Relaxed structures: W4Rh5Zn

Films of W4Rh5Zn with (110) faces were cut to different thicknesses. Each has the bulk's composition, and bare surfaces. The in-plane lattice was held at the bulk's, and all atoms relaxed.

W4Rh5Zn (P4/mmm), relaxed in PBEsol:
{"group": "P4/mmm", "cell": {"a": 2.747, "c": 18.809}, "sites": [["Rh", "1c", 0.5, 0.5, 0], ["Rh", "2h", 0.5, 0.5, 0.2051], ["Rh", "2h", 0.5, 0.5, 0.4059], ["W", "2g", 0, 0, 0.1029], ["W", "2g", 0, 0, 0.3088], ["Zn", "1b", 0, 0, 0.5]]}

The (110) surface of W4Rh5Zn (P4/mmm), 3.9 Å film, relaxed in r2SCAN:
20
Lattice="18.883 0 0 0 3.9005 0 0 0 14.9441" pbc="T T F"
Zn 9.442 1.95 6.373
Rh 7.728 0 6.483
Rh 11.155 0 6.483
Rh 0 0 6.607
Rh 3.987 0 6.599
Rh 14.896 0 6.599
W 5.94 1.95 6.643
W 12.943 1.95 6.643
W 1.981 1.95 6.686
W 16.902 1.95 6.686
W 1.981 0 8.258
W 5.94 0 8.301
W 12.943 0 8.301
W 16.902 0 8.258
Rh 0 1.95 8.337
Rh 3.987 1.95 8.346
Rh 14.896 1.95 8.346
Rh 7.728 1.95 8.461
Rh 11.155 1.95 8.461
Zn 9.442 0 8.571

The (110) surface of W4Rh5Zn (P4/mmm), 3.9 Å film, relaxed in PBEsol:
20
Lattice="18.809 0 0 0 3.8841 0 0 0 14.9441" pbc="T T F"
Zn 9.404 1.942 6.363
Rh 7.695 0 6.496
Rh 11.114 0 6.496
Rh 0 0 6.615
Rh 3.966 0 6.607
Rh 14.843 0 6.607
W 5.913 1.942 6.638
W 12.896 1.942 6.638
W 1.973 1.942 6.679
W 16.836 1.942 6.679
W 1.973 0 8.265
W 5.913 0 8.306
W 12.896 0 8.306
W 16.836 0 8.265
Rh 0 1.942 8.329
Rh 3.966 1.942 8.338
Rh 14.843 1.942 8.338
Rh 7.695 1.942 8.448
Rh 11.114 1.942 8.448
Zn 9.404 0 8.581

The (110) surface of W4Rh5Zn (P4/mmm), 5.8 Å film, relaxed in r2SCAN:
30
Lattice="18.883 0 0 0 3.9005 0 0 0 16.8882" pbc="T T F"
Zn 9.442 1.95 6.335
Rh 7.568 0 6.429
Rh 11.315 0 6.429
Rh 0 0 6.577
Rh 3.862 0 6.577
Rh 15.021 0 6.577
W 1.945 1.95 6.619
W 5.903 1.95 6.619
W 12.98 1.95 6.619
W 16.938 1.95 6.619
W 1.948 0 8.444
W 5.798 0 8.444
Zn 9.442 0 8.444
W 13.085 0 8.444
W 16.935 0 8.444
Rh 0 1.95 8.444
Rh 3.881 1.95 8.444
Rh 7.711 1.95 8.444
Rh 11.172 1.95 8.444
Rh 15.002 1.95 8.444
Rh 0 0 10.312
Rh 3.862 0 10.311
Rh 15.021 0 10.311
W 1.945 1.95 10.269
W 5.903 1.95 10.269
W 12.98 1.95 10.269
W 16.938 1.95 10.269
Rh 7.568 0 10.459
Rh 11.315 0 10.459
Zn 9.442 1.95 10.553

The (110) surface of W4Rh5Zn (P4/mmm), 5.8 Å film, relaxed in PBEsol:
30
Lattice="18.809 0 0 0 3.8841 0 0 0 16.8882" pbc="T T F"
Zn 9.404 1.942 6.345
Rh 7.544 0 6.455
Rh 11.265 0 6.455
Rh 0 0 6.583
Rh 3.841 0 6.585
Rh 14.968 0 6.585
W 1.939 1.942 6.618
W 5.865 1.942 6.614
W 12.944 1.942 6.614
W 16.87 1.942 6.618
W 1.934 0 8.444
W 5.769 0 8.444
Zn 9.404 0 8.444
W 13.04 0 8.444
W 16.875 0 8.444
Rh 0 1.942 8.444
Rh 3.862 1.942 8.444
Rh 7.662 1.942 8.444
Rh 11.147 1.942 8.444
Rh 14.947 1.942 8.444
Rh 0 0 10.305
Rh 3.841 0 10.303
Rh 14.968 0 10.303
W 1.939 1.942 10.27
W 5.865 1.942 10.274
W 12.944 1.942 10.274
W 16.87 1.942 10.27
Rh 7.544 0 10.433
Rh 11.265 0 10.433
Zn 9.404 1.942 10.543

The (110) surface of W4Rh5Zn (P4/mmm), 7.8 Å film, relaxed in r2SCAN:
40
Lattice="18.883 0 0 0 3.9005 0 0 0 18.8323" pbc="T T F"
Zn 9.442 1.95 6.254
Rh 7.588 0 6.394
Rh 11.295 0 6.394
Rh 0 0 6.602
Rh 3.955 0 6.579
Rh 14.928 0 6.579
W 1.934 1.95 6.664
W 5.9 1.95 6.668
W 12.983 1.95 6.668
W 16.949 1.95 6.664
Zn 9.442 0 8.291
W 1.971 0 8.365
W 5.864 0 8.435
W 13.019 0 8.435
W 16.912 0 8.365
Rh 0 1.95 8.447
Rh 3.924 1.95 8.448
Rh 7.763 1.95 8.415
Rh 11.12 1.95 8.415
Rh 14.959 1.95 8.448
Rh 0 0 10.385
Rh 3.924 0 10.385
Rh 7.763 0 10.418
Rh 11.12 0 10.418
Rh 14.959 0 10.385
W 5.864 1.95 10.397
W 13.019 1.95 10.397
W 1.971 1.95 10.467
Zn 9.442 1.95 10.541
W 16.912 1.95 10.467
W 1.934 0 12.168
W 5.9 0 12.164
W 12.983 0 12.164
W 16.949 0 12.168
Rh 0 1.95 12.23
Rh 3.955 1.95 12.253
Rh 14.928 1.95 12.253
Rh 7.588 1.95 12.439
Rh 11.295 1.95 12.439
Zn 9.442 0 12.578

The (110) surface of W4Rh5Zn (P4/mmm), 7.8 Å film, relaxed in PBEsol:
40
Lattice="18.809 0 0 0 3.8841 0 0 0 18.8323" pbc="T T F"
Zn 9.404 1.942 6.277
Rh 7.556 0 6.42
Rh 11.253 0 6.42
Rh 0 0 6.614
Rh 3.924 0 6.592
Rh 14.885 0 6.592
W 1.93 1.942 6.665
W 5.864 1.942 6.664
W 12.945 1.942 6.664
W 16.879 1.942 6.665
Zn 9.404 0 8.309
W 1.957 0 8.378
W 5.832 0 8.44
W 12.977 0 8.44
W 16.852 0 8.378
Rh 0 1.942 8.45
Rh 7.717 1.942 8.421
Rh 11.092 1.942 8.421
Rh 3.902 1.942 8.452
Rh 14.907 1.942 8.452
Rh 0 0 10.382
Rh 3.902 0 10.38
Rh 7.717 0 10.411
Rh 11.092 0 10.411
Rh 14.907 0 10.38
W 5.832 1.942 10.392
W 12.977 1.942 10.392
W 1.957 1.942 10.455
Zn 9.404 1.942 10.524
W 16.852 1.942 10.455
W 1.93 0 12.167
W 5.864 0 12.168
W 12.945 0 12.168
W 16.879 0 12.167
Rh 0 1.942 12.218
Rh 3.924 1.942 12.24
Rh 14.885 1.942 12.24
Rh 7.556 1.942 12.412
Rh 11.253 1.942 12.412
Zn 9.404 0 12.555
